Computed properties of Cd2TlAlCl4 (Cm)

This crystal was built from Hg2InAlCl4 (P1) by replacing In by Tl, then replacing Hg by Cd.

Structure relaxed by r2SCAN in the program VASP. Relaxed separately: PBEsol (GPAW).

Computing times, on virtual CPUs of a shared Intel Xeon server
Method | k-points | One run
r2SCAN (VASP) | 4×4×4 | not given
r2SCAN (GPAW) | 4×4×4 | 14 min on 8 CPUs
PBEsol (GPAW) | 4×4×4 | 4.4 min on 2 CPUs
rSCAN (VASP) | 4×4×4 | not given
SCAN+rVV10 (VASP) | 4×4×4 | not given
HSE06 (VASP) | 2×2×2 | not given
One run is the wall time to compute the 8-atom cell from scratch, at fixed geometry with those k-points, plus any analysis of its bands, orbitals and charges, which differs between methods.

The crystal is monoclinic (Cm). Its primitive cell in extended XYZ format, in Å:
8
Lattice="5.856 -0.0261 0.0773 0.6709 6.4448 -0.8464 2.8495 0.8135 6.2702" pbc="T T T"
Al 6.256 4.593 3.627
Cl 4.117 4.735 3.582
Cl 6.889 3.841 5.518
Cl 6.958 6.635 3.365
Cl 6.933 3.377 2.015
Tl 3.34 1.586 3.99
Cd 0.536 0.174 0.84
Cd 3.461 0.195 1.135

Al has 4 Cl at 2.13 to 2.17 Å.

Formation energy (eV/atom): r2SCAN gives −1.083, PBEsol gives −0.892
Volume per atom (Å³): r2SCAN gives 29.93, PBEsol gives 28.34

It has no band gap in r2SCAN. Local-orbital PBEsol in the program SIESTA has no result, as its relaxation didn't settle in 14 steps. The hybrid B1WC in the program VASP has no result, as it ends with partly filled bands, in which exact exchange at long range can trap a run.